Computed properties of MoW2Re (Ama2)

MoW2Re was derived from W3Re (Pm-3n) by replacing 33.3% of the W by Mo in an ordered pattern.

Method
PBEsol: plane-wave DFT (VASP), gave the structure
SevenNet-0: machine-learned potential, relaxed for itself
PBE: plane-wave DFT (Quantum ESPRESSO), relaxed for itself

Computing times, on virtual CPUs of a shared server
Method | k-points | One run
PBEsol (VASP) | 8×8×8 | not given
PBE (Quantum ESPRESSO) | 8×8×8 | 4.2 min on 8 CPUs
rSCAN (VASP) | 8×8×8 | not given
SevenNet-0 | n/a | under 1 s on 1 CPU
One run is the wall time to compute the 8-atom cell from scratch, at fixed geometry with those k-points, plus any analysis of its bands, orbitals and charges, which differs between methods.

The density of states is a broadened average over interpolated bands, and can be 20% or more from the value at the Fermi level itself.

Structure
{"space_group": "Ama2 (No. 40)", "abc_angstrom": [5.004, 7.04, 7.041], "angles": [90, 90, 90], "sites": [["Mo", "4b", 0.25, 0.1252, 0.3749], ["W", "4b", 0.25, 0.3749, 0.1252], ["W", "4a", 0, 0, 0.9999], ["Re", "4b", 0.25, 0.2496, 0.75]]}

Stability
At 0 K, SevenNet-0 finds no imaginary vibration in a supercell of 64 atoms. Its PBEsol energy of mixing from W3Re and Mo3Re in the Pm-3n structure is −5 meV/atom.

Properties
Method | Formation energy (eV/atom) | Volume per atom (Å³) | Bulk modulus (GPa) | Density of states within 0.4 eV of E_F (states/eV per atom)
PBEsol | 0.020 | 15.50 | n/a | 0.73
SevenNet-0 | −0.127 | 16.02 | 347 | n/a
PBE | 0.016 | 15.89 | n/a | 0.74

It has no band gap in PBEsol, and the states at the Fermi level are mainly W d, Mo d and Re d.